Relaxed structures: InAl3Sb3As

Biaxial strain was applied to InAl3Sb3As in the (11-20) plane. Positive strain is tensile. Indices refer to the conventional cell of the ordered crystal (P3m1). The atoms and the rest of the lattice relaxed, so that the only stress is the imposed one.

InAl3Sb3As (P3m1), relaxed in MS-B86bl (VASP):
{"group": "P3m1", "cell": {"a": 4.359, "c": 14.387}, "sites": [["Al", "1a", 0, 0, 0.2613], ["Al", "1c", "2/3", "1/3", 0.0087], ["Al", "1c", "2/3", "1/3", 0.4837], ["As", "1a", 0, 0, 0.4349], ["In", "1a", 0, 0, 0.749], ["Sb", "1a", 0, 0, 0.9455], ["Sb", "1c", "2/3", "1/3", 0.1963], ["Sb", "1c", "2/3", "1/3", 0.6706]]}

InAl3Sb3As (P3m1), relaxed in CAM-B3LYP (VASP):
{"group": "P3m1", "cell": {"a": 4.326, "c": 14.218}, "sites": [["Al", "1a", 0, 0, 0.2607], ["Al", "1c", "2/3", "1/3", 0.0084], ["Al", "1c", "2/3", "1/3", 0.4845], ["As", "1a", 0, 0, 0.4346], ["In", "1a", 0, 0, 0.7487], ["Sb", "1a", 0, 0, 0.9457], ["Sb", "1c", "2/3", "1/3", 0.1962], ["Sb", "1c", "2/3", "1/3", 0.6713]]}

InAl3Sb3As (P3m1), relaxed in HSE06 (VASP):
{"group": "P3m1", "cell": {"a": 4.328, "c": 14.295}, "sites": [["Al", "1a", 0, 0, 0.2612], ["Al", "1c", "2/3", "1/3", 0.0091], ["Al", "1c", "2/3", "1/3", 0.4835], ["As", "1a", 0, 0, 0.4347], ["In", "1a", 0, 0, 0.749], ["Sb", "1a", 0, 0, 0.946], ["Sb", "1c", "2/3", "1/3", 0.1964], ["Sb", "1c", "2/3", "1/3", 0.67]]}

InAl3Sb3As (P3m1), -1% biaxial strain in the (11-20) plane, relaxed in r2SCAN (VASP):
{"group": "Cm", "cell": {"a": 7.431, "b": 4.363, "c": 14.184, "beta": 90.0}, "sites": [["Al", "2a", 0.167, 0.5, 0.0088], ["Al", "2a", 0.1676, 0.5, 0.483], ["Al", "2a", 0.4994, 0.5, 0.2614], ["As", "2a", 0.002, 0, 0.4352], ["In", "2a", 0.0001, 0, 0.7489], ["Sb", "2a", 0.0024, 0, 0.9463], ["Sb", "2a", 0.1641, 0.5, 0.1966], ["Sb", "2a", 0.1641, 0.5, 0.6698]]}

InAl3Sb3As (P3m1), -1% biaxial strain in the (11-20) plane, relaxed in PBEsol (VASP):
{"group": "Cm", "cell": {"a": 7.416, "b": 4.36, "c": 14.126, "beta": 90.0}, "sites": [["Al", "2a", 0.1671, 0.5, 0.0088], ["Al", "2a", 0.1673, 0.5, 0.4818], ["Al", "2a", 0.499, 0.5, 0.2615], ["As", "2a", 0.0019, 0, 0.4361], ["In", "2a", 0.001, 0, 0.749], ["Sb", "2a", 0.0028, 0, 0.9462], ["Sb", "2a", 0.1633, 0.5, 0.197], ["Sb", "2a", 0.1643, 0.5, 0.6697]]}

InAl3Sb3As (P3m1), -1% biaxial strain in the (11-20) plane, relaxed in MS-B86bl (VASP):
{"group": "Cm", "cell": {"a": 7.474, "b": 4.39, "c": 14.243, "beta": 90.0}, "sites": [["Al", "2a", 0.1658, 0.5, 0.0084], ["Al", "2a", 0.1663, 0.5, 0.4828], ["Al", "2a", 0.4986, 0.5, 0.2611], ["As", "2a", 0.0006, 0, 0.4354], ["In", "2a", 0.0036, 0, 0.7491], ["Sb", "2a", 0.0013, 0, 0.9459], ["Sb", "2a", 0.1633, 0.5, 0.1966], ["Sb", "2a", 0.1671, 0.5, 0.6706]]}

InAl3Sb3As (P3m1), -1% biaxial strain in the (11-20) plane, relaxed in CAM-B3LYP (VASP):
{"group": "Cm", "cell": {"a": 7.418, "b": 4.353, "c": 14.075, "beta": 90.0}, "sites": [["Al", "2a", 0.167, 0.5, 0.0082], ["Al", "2a", 0.1681, 0.5, 0.484], ["Al", "2a", 0.4995, 0.5, 0.2605], ["As", "2a", 0.0023, 0, 0.435], ["In", "2a", 0.4994, 0.5, 0.7485], ["Sb", "2a", 0.0022, 0, 0.9461], ["Sb", "2a", 0.1638, 0.5, 0.6713], ["Sb", "2a", 0.1643, 0.5, 0.1965]]}

InAl3Sb3As (P3m1), -1% biaxial strain in the (11-20) plane, relaxed in HSE06 (VASP):
{"group": "Cm", "cell": {"a": 7.422, "b": 4.357, "c": 14.152, "beta": 90.0}, "sites": [["Al", "2a", 0.167, 0.5, 0.0088], ["Al", "2a", 0.1681, 0.5, 0.483], ["Al", "2a", 0.4997, 0.5, 0.261], ["As", "2a", 0.0026, 0, 0.4352], ["In", "2a", 0.4992, 0.5, 0.7488], ["Sb", "2a", 0.0023, 0, 0.9463], ["Sb", "2a", 0.1634, 0.5, 0.6701], ["Sb", "2a", 0.1644, 0.5, 0.1967]]}

InAl3Sb3As (P3m1), +1% biaxial strain in the (11-20) plane, relaxed in r2SCAN (VASP):
{"group": "Cm", "cell": {"a": 7.581, "b": 4.307, "c": 14.471, "beta": 90.0}, "sites": [["Al", "2a", 0.3335, 0, 0.9906], ["Al", "2a", 0.3343, 0, 0.516], ["Al", "2a", 0.4997, 0.5, 0.7383], ["As", "2a", 0.0017, 0, 0.5658], ["In", "2a", 0.5, 0.5, 0.2507], ["Sb", "2a", 0.002, 0, 0.0543], ["Sb", "2a", 0.331, 0, 0.3304], ["Sb", "2a", 0.3313, 0, 0.8039]]}

InAl3Sb3As (P3m1), +1% biaxial strain in the (11-20) plane, relaxed in PBEsol (VASP):
{"group": "Cm", "cell": {"a": 7.566, "b": 4.293, "c": 14.412, "beta": 90.0}, "sites": [["Al", "2a", 0.3334, 0, 0.9906], ["Al", "2a", 0.3341, 0, 0.5169], ["Al", "2a", 0.4995, 0.5, 0.7382], ["As", "2a", 0.0018, 0, 0.5651], ["In", "2a", 0.0006, 0, 0.2505], ["Sb", "2a", 0.0021, 0, 0.0546], ["Sb", "2a", 0.3309, 0, 0.8037], ["Sb", "2a", 0.3309, 0, 0.3305]]}

InAl3Sb3As (P3m1), +1% biaxial strain in the (11-20) plane, relaxed in MS-B86bl (VASP):
{"group": "Cm", "cell": {"a": 7.625, "b": 4.33, "c": 14.53, "beta": 90.0}, "sites": [["Al", "2a", 0.3325, 0, 0.9907], ["Al", "2a", 0.3334, 0, 0.5163], ["Al", "2a", 0.4987, 0.5, 0.7383], ["As", "2a", 0.0008, 0, 0.5655], ["In", "2a", 0.0032, 0, 0.2509], ["Sb", "2a", 0.0012, 0, 0.0547], ["Sb", "2a", 0.3302, 0, 0.8037], ["Sb", "2a", 0.3334, 0, 0.3298]]}

InAl3Sb3As (P3m1), +1% biaxial strain in the (11-20) plane, relaxed in CAM-B3LYP (VASP):
{"group": "Cm", "cell": {"a": 7.567, "b": 4.301, "c": 14.36, "beta": 90.0}, "sites": [["Al", "2a", 0.333, 0, 0.9913], ["Al", "2a", 0.3341, 0, 0.5153], ["Al", "2a", 0.4998, 0.5, 0.7392], ["As", "2a", 0.0014, 0, 0.5658], ["In", "2a", 0.0005, 0, 0.2512], ["Sb", "2a", 0.0013, 0, 0.0546], ["Sb", "2a", 0.3316, 0, 0.804], ["Sb", "2a", 0.3316, 0, 0.3288]]}

InAl3Sb3As (P3m1), +1% biaxial strain in the (11-20) plane, relaxed in HSE06 (VASP):
{"group": "Cm", "cell": {"a": 7.572, "b": 4.301, "c": 14.438, "beta": 90.0}, "sites": [["Al", "2a", 0.3333, 0, 0.9906], ["Al", "2a", 0.3344, 0, 0.516], ["Al", "2a", 0.4998, 0.5, 0.7386], ["As", "2a", 0.0019, 0, 0.5658], ["In", "2a", 0.4998, 0.5, 0.2508], ["Sb", "2a", 0.0018, 0, 0.0543], ["Sb", "2a", 0.3309, 0, 0.3301], ["Sb", "2a", 0.3313, 0, 0.8038]]}

InAl3Sb3As (P3m1), +2% biaxial strain in the (11-20) plane, relaxed in r2SCAN (VASP):
{"group": "Cm", "cell": {"a": 7.656, "b": 4.282, "c": 14.614, "beta": 90.0}, "sites": [["Al", "2a", 0.3333, 0, 0.9901], ["Al", "2a", 0.3349, 0, 0.5163], ["Al", "2a", 0.4994, 0.5, 0.738], ["As", "2a", 0.0029, 0, 0.5662], ["In", "2a", 0.0007, 0, 0.2504], ["Sb", "2a", 0.0034, 0, 0.0544], ["Sb", "2a", 0.3292, 0, 0.3308], ["Sb", "2a", 0.3294, 0, 0.8039]]}

InAl3Sb3As (P3m1), +2% biaxial strain in the (11-20) plane, relaxed in PBEsol (VASP):
{"group": "Cm", "cell": {"a": 7.64, "b": 4.265, "c": 14.555, "beta": 90.0}, "sites": [["Al", "2a", 0.3334, 0, 0.9901], ["Al", "2a", 0.3348, 0, 0.517], ["Al", "2a", 0.4992, 0.5, 0.7379], ["As", "2a", 0.0034, 0, 0.5655], ["In", "2a", 0.001, 0, 0.2502], ["Sb", "2a", 0.0039, 0, 0.0547], ["Sb", "2a", 0.3288, 0, 0.3307], ["Sb", "2a", 0.3288, 0, 0.8038]]}

InAl3Sb3As (P3m1), +2% biaxial strain in the (11-20) plane, relaxed in MS-B86bl (VASP):
{"group": "Cm", "cell": {"a": 7.7, "b": 4.307, "c": 14.674, "beta": 90.0}, "sites": [["Al", "2a", 0.3328, 0, 0.9904], ["Al", "2a", 0.3345, 0, 0.516], ["Al", "2a", 0.4992, 0.5, 0.7381], ["As", "2a", 0.0025, 0, 0.5658], ["In", "2a", 0.0019, 0, 0.251], ["Sb", "2a", 0.0029, 0, 0.0549], ["Sb", "2a", 0.3292, 0, 0.8038], ["Sb", "2a", 0.3303, 0, 0.33]]}

InAl3Sb3As (P3m1), +2% biaxial strain in the (11-20) plane, other dimensions held, relaxed in r2SCAN (VASP):
{"group": "Cm", "cell": {"a": 7.656, "b": 4.334, "c": 14.614, "beta": 90.0}, "sites": [["Al", "2a", 0.3333, 0, 0.9903], ["Al", "2a", 0.3343, 0, 0.5162], ["Al", "2a", 0.4996, 0.5, 0.7383], ["As", "2a", 0.0017, 0, 0.5661], ["In", "2a", 0.0006, 0, 0.2508], ["Sb", "2a", 0.0021, 0, 0.0542], ["Sb", "2a", 0.3308, 0, 0.3303], ["Sb", "2a", 0.3309, 0, 0.8037]]}

InAl3Sb3As (P3m1), +2% biaxial strain in the (11-20) plane, other dimensions held, relaxed in PBEsol (VASP):
{"group": "Cm", "cell": {"a": 7.64, "b": 4.325, "c": 14.555, "beta": 90.0}, "sites": [["Al", "2a", 0.3333, 0, 0.9905], ["Al", "2a", 0.3342, 0, 0.5166], ["Al", "2a", 0.4995, 0.5, 0.7383], ["As", "2a", 0.0018, 0, 0.5655], ["In", "2a", 0.0008, 0, 0.2507], ["Sb", "2a", 0.0022, 0, 0.0545], ["Sb", "2a", 0.3307, 0, 0.8037], ["Sb", "2a", 0.3308, 0, 0.3301]]}

InAl3Sb3As (P3m1), +2% biaxial strain in the (11-20) plane, other dimensions held, relaxed in MS-B86bl (VASP):
{"group": "Cm", "cell": {"a": 7.7, "b": 4.359, "c": 14.674, "beta": 90.0}, "sites": [["Al", "2a", 0.333, 0, 0.9907], ["Al", "2a", 0.334, 0, 0.516], ["Al", "2a", 0.4995, 0.5, 0.7384], ["As", "2a", 0.0015, 0, 0.5658], ["In", "2a", 0.0013, 0, 0.2512], ["Sb", "2a", 0.0018, 0, 0.0547], ["Sb", "2a", 0.3308, 0, 0.8036], ["Sb", "2a", 0.3314, 0, 0.3296]]}

InAl3Sb3As (P3m1), +2% biaxial strain in the (11-20) plane, other dimensions held, relaxed in HSE06 (VASP):
{"group": "Cm", "cell": {"a": 7.647, "b": 4.328, "c": 14.581, "beta": 90.0}, "sites": [["Al", "2a", 0.3334, 0, 0.9906], ["Al", "2a", 0.3347, 0, 0.5155], ["Al", "2a", 0.4997, 0.5, 0.7387], ["As", "2a", 0.0021, 0, 0.5662], ["In", "2a", 0.4998, 0.5, 0.2512], ["Sb", "2a", 0.002, 0, 0.0543], ["Sb", "2a", 0.3306, 0, 0.3297], ["Sb", "2a", 0.331, 0, 0.8038]]}
